Relaxed structures: In2SeS

Sheets with different numbers of (0001) layers were taken from layered In2SeS, stacked as in the bulk. Each sheet stands free in vacuum, and its atoms and in-plane lattice relaxed.

A sheet of In2SeS (P3m1), 4 layers, relaxed in PBE+D3(BJ) (GPAW):
16
Lattice="3.9448 0 0 -1.9724 3.4163 0 0 0 42.5767" pbc="T T F"
Se 0 0 6.467
In 0 2.278 7.802
In 0 2.278 10.589
S 0 0 11.729
S 0 2.278 14.559
In 1.972 1.139 15.697
In 1.972 1.139 18.482
Se 0 2.278 19.811
Se 0 0 22.764
In 0 2.278 24.096
In 0 2.278 26.88
S 0 0 28.019
S 0 2.278 30.85
In 1.972 1.139 31.99
In 1.972 1.139 34.777
Se 0 2.278 36.112
